Relaxed structures: In3AlSb4

In In3AlSb4, every Sb atom was replaced by N, P, As or Bi. Each began in the structure of In3AlSb4, and the atoms and the lattice relaxed within its symmetry.

In3AlSb4 (P3m1), relaxed in RPBE (SIESTA):
{"group": "P3m1", "cell": {"a": 4.67, "c": 15.388}, "sites": [["Al", "1b", "1/3", "2/3", 0.9936], ["In", "1b", "1/3", "2/3", 0.4943], ["In", "1c", "2/3", "1/3", 0.2384], ["In", "1c", "2/3", "1/3", 0.7506], ["Sb", "1b", "1/3", "2/3", 0.1713], ["Sb", "1b", "1/3", "2/3", 0.6836], ["Sb", "1c", "2/3", "1/3", 0.4277], ["Sb", "1c", "2/3", "1/3", 0.9406]]}

In3AlN4 (P3m1), relaxed in RPBE (SIESTA):
{"group": "P3m1", "cell": {"a": 3.502, "c": 11.448}, "sites": [["Al", "1b", "1/3", "2/3", 0.9966], ["In", "1b", "1/3", "2/3", 0.4931], ["In", "1c", "2/3", "1/3", 0.2301], ["In", "1c", "2/3", "1/3", 0.7566], ["N", "1b", "1/3", "2/3", 0.1619], ["N", "1b", "1/3", "2/3", 0.6863], ["N", "1c", "2/3", "1/3", 0.4232], ["N", "1c", "2/3", "1/3", 0.9522]]}

In3AlP4 (P3m1), relaxed in RPBE (SIESTA):
{"group": "P3m1", "cell": {"a": 4.172, "c": 13.732}, "sites": [["Al", "1b", "1/3", "2/3", 0.9939], ["In", "1b", "1/3", "2/3", 0.4942], ["In", "1c", "2/3", "1/3", 0.2368], ["In", "1c", "2/3", "1/3", 0.7519], ["P", "1b", "1/3", "2/3", 0.1691], ["P", "1b", "1/3", "2/3", 0.6843], ["P", "1c", "2/3", "1/3", 0.4268], ["P", "1c", "2/3", "1/3", 0.9431]]}

In3AlAs4 (P3m1), relaxed in RPBE (SIESTA):
{"group": "P3m1", "cell": {"a": 4.35, "c": 14.322}, "sites": [["Al", "1b", "1/3", "2/3", 0.9938], ["As", "1b", "1/3", "2/3", 0.1696], ["As", "1b", "1/3", "2/3", 0.6841], ["As", "1c", "2/3", "1/3", 0.427], ["As", "1c", "2/3", "1/3", 0.9424], ["In", "1b", "1/3", "2/3", 0.4943], ["In", "1c", "2/3", "1/3", 0.2372], ["In", "1c", "2/3", "1/3", 0.7517]]}

In3AlBi4 (P3m1), relaxed in RPBE (SIESTA):
{"group": "P3m1", "cell": {"a": 4.836, "c": 15.856}, "sites": [["Al", "1b", "1/3", "2/3", 0.9925], ["Bi", "1b", "1/3", "2/3", 0.1714], ["Bi", "1b", "1/3", "2/3", 0.6841], ["Bi", "1c", "2/3", "1/3", 0.4277], ["Bi", "1c", "2/3", "1/3", 0.9415], ["In", "1b", "1/3", "2/3", 0.4943], ["In", "1c", "2/3", "1/3", 0.2376], ["In", "1c", "2/3", "1/3", 0.7508]]}

In3AlAs4 (P3m1), held on the lattice of In3AlSb4, relaxed in PBEsol (VASP):
{"group": "P3m1", "cell": {"a": 4.536, "c": 14.93}, "sites": [["Al", "1b", "1/3", "2/3", 0.9959], ["As", "1b", "1/3", "2/3", 0.1717], ["As", "1b", "1/3", "2/3", 0.684], ["As", "1c", "2/3", "1/3", 0.4277], ["As", "1c", "2/3", "1/3", 0.941], ["In", "1b", "1/3", "2/3", 0.4931], ["In", "1c", "2/3", "1/3", 0.2369], ["In", "1c", "2/3", "1/3", 0.7497]]}

In3AlAs4 (P3m1), held on the lattice of In3AlSb4, relaxed in RPBE (SIESTA):
{"group": "P3m1", "cell": {"a": 4.669, "c": 15.389}, "sites": [["Al", "1b", "1/3", "2/3", 0.9968], ["As", "1b", "1/3", "2/3", 0.1701], ["As", "1b", "1/3", "2/3", 0.6845], ["As", "1c", "2/3", "1/3", 0.427], ["As", "1c", "2/3", "1/3", 0.9426], ["In", "1b", "1/3", "2/3", 0.4929], ["In", "1c", "2/3", "1/3", 0.2354], ["In", "1c", "2/3", "1/3", 0.7506]]}
